Relaxed structures: PbCd2S3

A uniaxial stress strained PbCd2S3 along [001]. Positive strain is tensile. Indices refer to the conventional cell of the ordered crystal (Imm2). The atoms and the rest of the lattice relaxed, so that the only stress is the imposed one.

PbCd2S3 (Imm2), +1.5% uniaxial strain along [001], relaxed in r2SCAN:
{"group": "Imm2", "cell": {"a": 4.206, "b": 13.174, "c": 6.161}, "sites": [["Cd", "4d", 0, 0.3286, 0.9983], ["Pb", "2a", 0, 0, 0.9956], ["S", "2b", 0, 0.5, 0.797], ["S", "4d", 0, 0.1823, 0.7304]]}

PbCd2S3 (Imm2), +1.5% uniaxial strain along [001], relaxed in PBEsol:
{"group": "Imm2", "cell": {"a": 4.172, "b": 13.023, "c": 6.116}, "sites": [["Cd", "4d", 0, 0.3286, 0.0016], ["Pb", "2a", 0, 0, 0.0045], ["S", "2b", 0, 0.5, 0.2027], ["S", "4d", 0, 0.1821, 0.2698]]}

PbCd2S3 (Imm2), +3% uniaxial strain along [001], relaxed in r2SCAN:
{"group": "Imm2", "cell": {"a": 4.187, "b": 13.058, "c": 6.252}, "sites": [["Cd", "4d", 0, 0.3284, 0.9985], ["Pb", "2a", 0, 0, 0.997], ["S", "2b", 0, 0.5, 0.7961], ["S", "4d", 0, 0.1822, 0.73]]}

PbCd2S3 (Imm2), +3% uniaxial strain along [001], relaxed in PBEsol:
{"group": "Imm2", "cell": {"a": 4.153, "b": 12.91, "c": 6.206}, "sites": [["Cd", "4d", 0, 0.3283, 0.0015], ["Pb", "2a", 0, 0, 0.0031], ["S", "2b", 0, 0.5, 0.2034], ["S", "4d", 0, 0.182, 0.2703]]}

PbCd2S3 (Imm2), +4.5% uniaxial strain along [001], relaxed in r2SCAN:
{"group": "Imm2", "cell": {"a": 4.168, "b": 12.946, "c": 6.343}, "sites": [["Cd", "4d", 0, 0.3281, 0.9986], ["Pb", "2a", 0, 0, 0.9982], ["S", "2b", 0, 0.5, 0.7952], ["S", "4d", 0, 0.1822, 0.7297]]}

PbCd2S3 (Imm2), +4.5% uniaxial strain along [001], relaxed in PBEsol:
{"group": "Imm2", "cell": {"a": 4.134, "b": 12.799, "c": 6.296}, "sites": [["Cd", "4d", 0, 0.3281, 0.9987], ["Pb", "2a", 0, 0, 0.998], ["S", "2b", 0, 0.5, 0.7956], ["S", "4d", 0, 0.1819, 0.7295]]}

PbCd2S3 (Imm2), +4.5% uniaxial strain along [001], other dimensions held, relaxed in r2SCAN:
{"group": "Imm2", "cell": {"a": 4.223, "b": 13.292, "c": 6.343}, "sites": [["Cd", "4d", 0, 0.3279, 0.0026], ["Pb", "2a", 0, 0, 0.0013], ["S", "2b", 0, 0.5, 0.2041], ["S", "4d", 0, 0.1821, 0.2697]]}

PbCd2S3 (Imm2), +4.5% uniaxial strain along [001], other dimensions held, relaxed in PBEsol:
{"group": "Imm2", "cell": {"a": 4.19, "b": 13.138, "c": 6.296}, "sites": [["Cd", "4d", 0, 0.3279, 0.9975], ["Pb", "2a", 0, 0, 0.9984], ["S", "2b", 0, 0.5, 0.7962], ["S", "4d", 0, 0.1818, 0.7302]]}
